Relaxed structures: HfSnS2

Films of HfSnS2 were cut with (10-10) or (11-20) faces. Each has the bulk's composition, and bare surfaces. Indices refer to the conventional cell of the ordered crystal (R-3m). The in-plane lattice was held at the bulk's, and all atoms relaxed.

The (10-10) surface of HfSnS2 (R-3m), 10.0 Å film, relaxed in r2SCAN:
40
Lattice="26.3093 0 0 0 3.54 0 0 0 22.0297" pbc="T T F"
S 7.3 1.77 5.328
Hf 8.234 0 6.687
S 1.428 1.77 6.932
Hf 17.499 1.77 6.915
Sn 3.892 1.77 7.096
S 19.155 0 7.335
S 9.912 1.77 7.527
Sn 22.061 0 7.993
S 24.758 0 8.106
S 15.795 1.77 8.574
S 7.08 0 8.837
Hf 0.007 1.77 8.808
Sn 13.114 1.77 8.844
Hf 17.531 0 9.518
Sn 4.096 0 9.706
Hf 8.747 1.77 9.794
S 1.432 0 10.129
S 19.088 1.77 10.521
Sn 21.803 1.77 10.614
S 10.185 0 10.786
S 24.894 1.77 11.244
Sn 13.277 0 11.416
S 15.991 0 11.508
S 7.338 1.77 11.901
Hf 0.023 0 12.236
Sn 4.674 1.77 12.324
Hf 17.548 1.77 12.512
Hf 8.763 0 13.222
Sn 21.965 0 13.186
S 1.69 1.77 13.192
S 19.284 0 13.456
S 10.321 1.77 13.924
Sn 13.018 1.77 14.037
S 25.167 0 14.503
S 15.924 1.77 14.695
Sn 4.877 0 14.934
S 7.342 0 15.098
Hf 17.58 0 15.114
Hf 0.536 1.77 15.343
S 1.469 0 16.701

The (10-10) surface of HfSnS2 (R-3m), 10.0 Å film, relaxed in PBEsol:
40
Lattice="26.0638 0 0 0 3.4754 0 0 0 22.0297" pbc="T T F"
S 7.25 1.738 5.64
S 1.544 1.738 6.859
Hf 8.238 0 6.99
Hf 17.331 1.738 6.954
Sn 4.001 1.738 7.079
S 18.99 0 7.426
S 9.922 1.738 7.813
S 24.534 0 7.893
Sn 21.861 0 8.03
S 15.656 1.738 8.613
Hf 0.024 1.738 8.665
Sn 12.922 1.738 8.815
S 7.024 0 9.086
Hf 17.371 0 9.594
Sn 4.151 0 9.708
S 1.457 0 9.961
Hf 8.684 1.738 10.051
S 18.968 1.738 10.514
Sn 21.709 1.738 10.645
S 24.613 1.738 10.974
S 10.138 0 11.055
Sn 13.042 0 11.385
S 15.784 0 11.515
Hf 0.004 0 11.978
S 7.231 1.738 12.069
Sn 4.537 1.738 12.322
Hf 17.38 1.738 12.436
S 1.663 1.738 12.944
Sn 21.83 0 13.214
Hf 8.664 0 13.365
S 19.095 0 13.416
Sn 12.891 1.738 14
S 10.218 1.738 14.137
S 24.829 0 14.216
S 15.762 1.738 14.604
Sn 4.687 0 14.95
Hf 0.45 1.738 15.04
Hf 17.421 0 15.076
S 7.144 0 15.171
S 1.437 0 16.39

The (11-20) surface of HfSnS2 (R-3m), 13.9 Å film, relaxed in r2SCAN:
32
Lattice="9.0048 -0.018 0 -1.3798 5.9743 0 0 0 25.1644" pbc="T T F"
S 7.4 0.788 6.203
S 0.225 5.168 6.203
Hf -0.69 2.987 6.704
Sn 4.502 -0.009 7.035
Hf 0 0 8.007
S 1.066 2.295 8.189
S 6.559 3.661 8.189
Sn 3.812 2.978 8.33
S 7.343 0.621 9.881
S 0.282 5.335 9.881
Hf -0.69 2.987 9.989
Sn 4.502 -0.009 10.135
Sn 3.812 2.978 11.447
Hf 0 0 11.721
S 1.035 2.334 11.699
S 6.59 3.622 11.699
Hf -0.69 2.987 13.443
S 7.28 0.635 13.465
S 0.345 5.321 13.465
Sn 4.502 -0.009 13.717
Sn 3.812 2.978 15.029
Hf 0 0 15.176
S 0.972 2.348 15.283
S 6.653 3.609 15.283
Sn 4.502 -0.009 16.834
S 7.249 0.674 16.975
S 0.376 5.282 16.975
Hf -0.69 2.987 17.158
Sn 3.812 2.978 18.13
Hf 0 0 18.461
S 0.915 2.181 18.962
S 6.71 3.776 18.962

The (11-20) surface of HfSnS2 (R-3m), 13.9 Å film, relaxed in PBEsol:
32
Lattice="8.9166 0 0 -1.3546 5.8652 0 0 0 25.1644" pbc="T T F"
S 7.268 0.759 6.348
S 0.294 5.106 6.348
Hf -0.677 2.933 6.797
Sn 4.458 0 7.226
Hf 0 0 8.153
S 1.085 2.267 8.268
S 6.477 3.598 8.268
Sn 3.781 2.933 8.449
S 7.22 0.618 9.948
S 0.342 5.248 9.948
Hf -0.677 2.933 10.048
Sn 4.458 0 10.323
Sn 3.781 2.933 11.594
Hf 0 0 11.738
S 1.067 2.299 11.718
S 6.495 3.566 11.718
S 7.173 0.633 13.446
Hf -0.677 2.933 13.427
S 0.389 5.232 13.446
Sn 4.458 0 13.571
Sn 3.781 2.933 14.842
Hf 0 0 15.117
S 1.02 2.315 15.216
S 6.542 3.55 15.216
Sn 4.458 0 16.716
S 7.154 0.665 16.896
S 0.408 5.2 16.896
Hf -0.677 2.933 17.011
Sn 3.781 2.933 17.939
Hf 0 0 18.367
S 0.972 2.173 18.817
S 6.59 3.692 18.817
